Relaxed structures: NbAu2Ag

Films of NbAu2Ag with (110) faces were cut to different thicknesses. Each has the bulk's composition, and bare surfaces. The in-plane lattice was held at the bulk's, and all atoms relaxed.

NbAu2Ag (P4/mmm), relaxed in PBEsol (GPAW):
{"group": "P4/mmm", "cell": {"a": 2.882, "c": 8.165}, "sites": [["Ag", "1b", 0, 0, 0.5], ["Au", "2h", 0.5, 0.5, 0.2465], ["Nb", "1a", 0, 0, 0]]}

The (110) surface of NbAu2Ag (P4/mmm), 4.1 Å film, relaxed in r2SCAN (VASP):
8
Lattice="8.2594 0 0 0 4.1013 0 0 0 15.0313" pbc="T T F"
Au 2.018 0 6.465
Au 6.242 0 6.465
Ag 4.13 2.051 6.498
Nb 0 2.051 6.615
Nb 0 0 8.416
Ag 4.13 0 8.534
Au 2.018 2.051 8.566
Au 6.242 2.051 8.566

The (110) surface of NbAu2Ag (P4/mmm), 4.1 Å film, relaxed in PBEsol (GPAW):
8
Lattice="8.1662 0 0 0 4.076 0 0 0 15.0313" pbc="T T F"
Au 2.004 0 6.481
Au 6.162 0 6.481
Ag 4.083 2.038 6.516
Nb 0 2.038 6.611
Nb 0 0 8.421
Ag 4.083 0 8.516
Au 2.004 2.038 8.55
Au 6.162 2.038 8.55

The (110) surface of NbAu2Ag (P4/mmm), 6.1 Å film, relaxed in r2SCAN (VASP):
12
Lattice="8.2594 0 0 0 4.1013 0 0 0 17.0626" pbc="T T F"
Ag 4.13 2.051 6.381
Au 1.97 0 6.466
Au 6.29 0 6.466
Nb 0 2.051 6.825
Nb 0 0 8.531
Ag 4.13 0 8.531
Au 2.198 2.051 8.531
Au 6.062 2.051 8.531
Nb 0 2.051 10.238
Au 1.97 0 10.596
Au 6.29 0 10.596
Ag 4.13 2.051 10.682

The (110) surface of NbAu2Ag (P4/mmm), 6.1 Å film, relaxed in PBEsol (GPAW):
12
Lattice="8.1662 0 0 0 4.076 0 0 0 17.0626" pbc="T T F"
Ag 4.083 2.038 6.419
Au 1.964 0 6.475
Au 6.203 0 6.475
Nb 0 2.038 6.798
Nb 0 0 8.531
Ag 4.083 0 8.531
Au 2.153 2.038 8.531
Au 6.013 2.038 8.531
Nb 0 2.038 10.265
Au 1.964 0 10.588
Au 6.203 0 10.588
Ag 4.083 2.038 10.644

The (110) surface of NbAu2Ag (P4/mmm), 8.1 Å film, relaxed in r2SCAN (VASP):
16
Lattice="8.2594 0 0 0 4.1013 0 0 0 19.0938" pbc="T T F"
Ag 4.13 2.051 6.421
Au 1.963 0 6.451
Au 6.297 0 6.451
Nb 0 2.051 6.655
Nb 0 0 8.536
Ag 4.13 0 8.474
Au 2.085 2.051 8.534
Au 6.174 2.051 8.534
Au 2.085 0 10.56
Au 6.174 0 10.56
Nb 0 2.051 10.558
Ag 4.13 2.051 10.62
Nb 0 0 12.439
Au 1.963 2.051 12.643
Au 6.297 2.051 12.643
Ag 4.13 0 12.673

The (110) surface of NbAu2Ag (P4/mmm), 8.1 Å film, relaxed in PBEsol (GPAW):
16
Lattice="8.1662 0 0 0 4.076 0 0 0 19.0938" pbc="T T F"
Au 1.961 0 6.478
Au 6.205 0 6.478
Ag 4.083 2.038 6.454
Nb 0 2.038 6.666
Nb 0 0 8.548
Ag 4.083 0 8.487
Au 2.057 2.038 8.535
Au 6.11 2.038 8.535
Nb 0 2.038 10.546
Au 2.057 0 10.559
Au 6.11 0 10.559
Ag 4.083 2.038 10.607
Nb 0 0 12.428
Ag 4.083 0 12.64
Au 1.961 2.038 12.616
Au 6.205 2.038 12.616
